Crystal record: TiV2S3Se3 (P3m1)

TiV2S3Se3 was modelled from TiSn2S3Se3 (P3m1; itself made from SnSSe by substitution) by replacing Sn by V.

Method
Our DFT code relaxed the cell in r2SCAN+D3(BJ), with our DFT code's soft PAW datasets, plane waves to 500 eV, Gaussian smearing of 0.1 eV. That geometry also served for the hybrid HSE06+D3(BJ) (VASP).

Computing times, on virtual CPUs of a shared AMD EPYC server
Method | k-points | One run
r2SCAN+D3(BJ) (our DFT code) | 10×10×2 | 1.7 min on 1 CPU
SCAN (VASP) | 10×10×2 | not given
r2SCAN+SOC (VASP) | 10×10×2 | not given
HSE06+D3(BJ) (VASP) | 10×10×2 | not given
One run is the wall time to compute the 9-atom cell from scratch, at fixed geometry with those k-points, plus any analysis of its bands, orbitals and charges, which differs between methods. HSE06+D3(BJ) (VASP) takes its exact exchange from every second k-point along each axis.

r2SCAN+D3(BJ) tends to overstate a metal's moments. The formation energy's elemental references include the S8 molecule. HSE06+D3(BJ) tends to make a metal's bands too wide and its moments too large, so a GGA is often nearer to measurement. Bulk TiV2S3Se3 was computed with parallel spins. At its relaxed geometry under rVV10, the lower of two antiparallel starts ends within 15 meV per magnetic atom, so the true order is left open. That test may not hold for r2SCAN+D3(BJ), which finds much larger moments.

Structure
The crystal is trigonal (P3m1). Its primitive cell in JSON:
{"lattice_angstrom": [[3.3761, 0.0, 0.0], [-1.6881, 2.9238, 0.0], [0.0, 0.0, 17.6692]], "species": ["S", "S", "S", "Ti", "Se", "Se", "Se", "V", "V"], "fractional": [[0.6667, 0.3333, 0.0786], [0.6667, 0.3333, 0.4151], [0.6667, 0.3333, 0.7481], [0.3333, 0.6667, 0.3372], [0.0, 0.0, 0.2454], [0.0, 0.0, 0.5838], [0.0, 0.0, 0.9143], [0.3333, 0.6667, 0.004], [0.3333, 0.6667, 0.6735]]}

Properties
Method | Formation energy (eV/atom) | Spin moment per atom (μB) | Volume per atom (Å³)
r2SCAN+D3(BJ) | −1.123 | 0.23 | 19.38
HSE06+D3(BJ) | n/a | 0.23 | n/a

It has no band gap in r2SCAN+D3(BJ), and the states at the Fermi level are mainly V d. It has none in HSE06+D3(BJ) either.

Stability
At 0 K, r2SCAN+D3(BJ) finds no imaginary vibration at the zone centre.